Trigonal SbGaF6 from first principles

This crystal was built from InGaF6 (R-3) by replacing In by Sb.

How was it computed?
Structure relaxed by r2SCAN in the program VASP. Also run on that structure: G0W0@r2SCAN (VASP). Relaxed separately: PBEsol (VASP).

Computing times, on virtual CPUs of a shared AMD EPYC server
Method | k-points | One run
r2SCAN (VASP) | 6×6×6 | not given
PBEsol (VASP) | 6×6×6 | not given
MN15-L (VASP) | 6×6×6 | not given
r2SCAN+D3(BJ) (GPAW) | 6×6×6 | 6.4 min on 8 CPUs
DD-r2SCANH (VASP) | 3×3×3 | not given
HSE06 (VASP) | 3×3×3 | not given
G0W0@r2SCAN (VASP) | 4×4×4 | not given
evGW@r2SCAN (VASP) | 2×2×2 | not given
G0W0+BSE (VASP) | 5×5×5 | not given
One run is the wall time to compute the 8-atom cell from scratch, at fixed geometry with those k-points, plus any analysis of its bands, orbitals and charges, which differs between methods. One run of DD-r2SCANH (VASP) leaves out the run for its permittivity. Semilocal runs correct the energies, forces and stresses of HSE06 (VASP) for a coarse k-mesh, and a single run's time leaves them out. The time of a method with +BSE in its name includes its semilocal bands and screening, but not the run whose gap it borrows.

The G0W0@r2SCAN gap is rough, as its basis and k-mesh aren't fully converged. Spin-orbit coupling is left out of the properties listed below, though the crystal holds Sb.

Where are the atoms?
The crystal is trigonal (R-3). Its primitive cell in extended XYZ format, in Å:
8
Lattice="2.6075 1.5054 4.7796 -2.6075 1.5054 4.7796 0 -3.0109 4.7796" pbc="T T T"
F -0.714 -1.373 6.062
F 0.714 1.373 8.277
F -0.832 1.304 6.062
F 0.832 -1.304 8.277
F 1.546 0.069 6.062
F -1.546 -0.069 8.277
Ga 0 0 7.169
Sb 0 0 0

What does the calculation predict?
Method | Band gap (eV) | Formation energy (eV/atom) | Volume per atom (Å³) | Mean static permittivity
r2SCAN | 4.32 | −2.626 | 14.07 | n/a
G0W0@r2SCAN | 6.48 | n/a | n/a | n/a
PBEsol | 3.70 | −2.450 | 14.66 | 11.5

In r2SCAN the gap is indirect; the valence edge is mainly F p and Sb s; the conduction edge is mainly Sb p and Ga s. evGW@r2SCAN tends to overestimate gaps. The self-consistent evGW@r2SCAN in the program VASP gives a band gap of 7.37 eV. The hybrid HSE06 in the program VASP disagrees on the volume per atom, giving 15.80 Å³. Excitons were added by the Bethe-Salpeter equation (G0W0+BSE, in VASP), on PBEsol bands moved rigidly to the gap of G0W0@r2SCAN. In tests, such excitons' binding energies lay up to 35% above those of published calculations. The ions are held still. In a polar crystal their screening weakens the real binding, at times severalfold if it is well under 1 eV. The equation's k-mesh and limited bands can put its refractive index 5% off, or 10% near the absorption edge. Too narrow a borrowed gap puts the excitons too low by as much, and an index too high. In G0W0+BSE, the lowest direct exciton's binding energy is 0.93 eV, the lowest bright exciton's energy is 5.78 eV and the mean refractive index at 589 nm is 1.72. The binding energy counts from the smallest direct gap, and that exciton is bright.

What is known of its stability?
At 0 K, PBEsol finds no imaginary vibration at the zone centre, though the machine-learned potential SevenNet-l3i5 finds it unstable, with imaginary vibration in a supercell of 64 atoms (down to 37i cm⁻¹).